Relaxed structures: TiRu3Al2

Superlattices of TiRu3Al2 and WRu3Al2 were built with (010) interfaces. Each has n planes of Ti and then n of W, and n was varied. Indices refer to the conventional cell of the ordered crystal (Cmmm). On the cubic axes of the simpler crystal in which Al and Ti aren't told apart, (010) is of the type {110}. Each stands free: its atoms and lattice relaxed, so the two kinds of layer share one in-plane lattice. The two pure crystals are given unstrained, in the same structure.

TiRu3Al2 (Cmmm), relaxed in PBEsol (GPAW):
{"group": "Cmmm", "cell": {"a": 4.233, "b": 12.686, "c": 3.025}, "sites": [["Al", "4i", 0, 0.165, 0], ["Ru", "2d", 0, 0, 0.5], ["Ru", "4j", 0, 0.3311, 0.5], ["Ti", "2b", 0, 0.5, 0]]}

TiWRu6Al4 (Pmmm), 1 + 1 superlattice, relaxed in PBEsol (GPAW):
{"group": "Pmmm", "cell": {"a": 3.034, "b": 4.259, "c": 12.688}, "sites": [["Al", "2q", 0, 0, 0.1685], ["Al", "2r", 0, 0.5, 0.3365], ["Ru", "1b", 0.5, 0, 0], ["Ru", "1h", 0.5, 0.5, 0.5], ["Ru", "2s", 0.5, 0, 0.3304], ["Ru", "2t", 0.5, 0.5, 0.165], ["Ti", "1c", 0, 0, 0.5], ["W", "1e", 0, 0.5, 0]]}

TiWRu6Al4 (Pmma), 2 + 2 superlattice, relaxed in PBEsol (GPAW):
{"group": "Pmma", "cell": {"a": 4.262, "b": 3.031, "c": 25.377}, "sites": [["Al", "2e", 0.25, 0, 0.2902], ["Al", "2e", 0.25, 0, 0.4585], ["Al", "2e", 0.25, 0, 0.7939], ["Al", "2e", 0.25, 0, 0.9578], ["Ru", "2f", 0.25, 0.5, 0.0405], ["Ru", "2f", 0.25, 0.5, 0.2093], ["Ru", "2f", 0.25, 0.5, 0.3752], ["Ru", "2f", 0.25, 0.5, 0.5422], ["Ru", "2f", 0.25, 0.5, 0.708], ["Ru", "2f", 0.25, 0.5, 0.8755], ["Ti", "2e", 0.25, 0, 0.1244], ["W", "2e", 0.25, 0, 0.6262]]}
